Relaxed structures: SnMgO2

A uniaxial stress strained a sheet of SnMgO2 along a shortest lattice vector. Positive strain is tensile. The atoms and the rest of the lattice relaxed, so that the only stress is the imposed one.

A sheet of SnMgO2, -3% uniaxial strain along a shortest lattice vector, relaxed in PBE (GPAW):
4
Lattice="3.8158 0 0 0 4.0127 0 0 0 14.6484" pbc="T T F"
Sn 0 0 6.462
O 0 2.006 7.5
O 1.908 0 7.666
Mg 1.908 2.006 7.957

A sheet of SnMgO2, -1.5% uniaxial strain along a shortest lattice vector, relaxed in PBE (GPAW):
4
Lattice="3.8748 0 0 0 3.9744 0 0 0 14.6484" pbc="T T F"
Sn 0 0 6.466
O 0 1.987 7.543
O 1.937 0 7.627
Mg 1.937 1.987 7.95

A sheet of SnMgO2, +1.5% uniaxial strain along a shortest lattice vector, relaxed in PBE (GPAW):
4
Lattice="3.9928 0 0 0 3.8934 0 0 0 14.6484" pbc="T T F"
Sn 0 0 6.475
O 1.996 0 7.546
O 0 1.947 7.625
Mg 1.996 1.947 7.94

A sheet of SnMgO2, +3% uniaxial strain along a shortest lattice vector, relaxed in PBE (GPAW):
4
Lattice="4.0518 0 0 0 3.8531 0 0 0 14.6484" pbc="T T F"
Sn 0 0 6.479
O 2.026 0 7.509
O 0 1.927 7.66
Mg 2.026 1.927 7.938

A sheet of SnMgO2, +3% uniaxial strain along a shortest lattice vector, other dimensions held, relaxed in PBE (GPAW):
4
Lattice="4.0518 0 0 0 3.9338 0 0 0 14.6484" pbc="T T F"
Sn 0 0 6.497
O 2.026 0 7.546
O 0 1.967 7.627
Mg 2.026 1.967 7.917
